Relaxed structures: Rb2SnF6

Films of Rb2SnF6 were cut with (10-10) or (11-20) faces. Each has the bulk's composition, and bare surfaces. Indices refer to the conventional cell of the ordered crystal (P-3m1). The in-plane lattice was held at the bulk's, and all atoms relaxed.

Rb2SnF6 (P-3m1), relaxed in PW91 (SIESTA):
{"group": "P-3m1", "cell": {"a": 6.172, "c": 4.901}, "sites": [["F", "6i", 0.1593, 0.3186, 0.7749], ["Rb", "2d", "1/3", "2/3", 0.2898], ["Sn", "1a", 0, 0, 0]]}

The (10-10) surface of Rb2SnF6 (P-3m1), 10.7 Å film, relaxed in PW91 (SIESTA):
18
Lattice="6.1722 0 0 0 4.9009 0 0 0 21.9218" pbc="T T F"
F 3.086 3.814 6.609
Rb 0 3.449 6.784
F 1.531 1.126 7.451
F 4.641 1.126 7.451
Sn 3.086 0.087 8.236
F 1.63 3.871 9.148
F 4.542 3.871 9.148
F 3.086 1.192 9.942
Rb 0 1.37 10.159
Rb 3.086 3.531 11.763
F 0 3.709 11.98
F 1.456 1.03 12.773
F 4.716 1.03 12.773
Sn 0 4.814 13.685
F 1.555 3.775 14.471
F 4.617 3.775 14.471
Rb 3.086 1.452 15.138
F 0 1.087 15.313

The (11-20) surface of Rb2SnF6 (P-3m1), 9.3 Å film, relaxed in PBE (GPAW):
27
Lattice="10.7062 0 0 0 4.9545 0 0 0 22.0702" pbc="T T F"
F 4.44 1.149 6.599
F 6.267 3.805 6.599
Sn 5.353 0 7.898
F 7.097 1.008 8.078
Rb 2.107 1.606 8.113
Rb 8.599 3.348 8.113
F 3.609 3.946 8.078
F 4.591 1.125 9.412
F 6.115 3.83 9.412
F 9.919 1.115 9.568
F 0.788 3.839 9.568
Sn 0 0 11.035
F 1.696 1.062 11.035
Rb 7 1.374 11.035
Rb 3.707 3.58 11.035
F 9.011 3.893 11.035
F 9.919 1.115 12.502
F 0.788 3.839 12.502
F 4.591 1.125 12.658
F 6.115 3.83 12.658
F 7.097 1.008 13.993
Rb 2.107 1.606 13.957
Rb 8.599 3.348 13.957
F 3.609 3.946 13.993
Sn 5.353 0 14.173
F 4.44 1.149 15.471
F 6.267 3.805 15.471

The (11-20) surface of Rb2SnF6 (P-3m1), 9.3 Å film, relaxed in PW91 (SIESTA):
27
Lattice="10.6906 0 0 0 4.9009 0 0 0 22.0702" pbc="T T F"
F 4.408 1.168 6.601
F 6.283 3.733 6.601
Sn 5.345 0 7.905
F 7.122 1.014 8.104
Rb 2.086 1.528 8.135
Rb 8.605 3.373 8.135
F 3.568 3.887 8.104
F 4.562 1.123 9.452
F 9.887 1.111 9.534
F 0.804 3.79 9.534
F 6.129 3.778 9.452
Sn 0 0 11.035
F 1.72 1.079 11.035
Rb 6.985 1.325 11.035
Rb 3.706 3.576 11.035
F 8.971 3.822 11.035
F 9.887 1.111 12.536
F 0.804 3.79 12.536
F 4.562 1.123 12.619
F 6.129 3.778 12.619
Rb 2.086 1.528 13.935
Rb 8.605 3.373 13.935
F 7.122 1.014 13.966
F 3.568 3.887 13.966
Sn 5.345 0 14.165
F 4.408 1.168 15.469
F 6.283 3.733 15.469
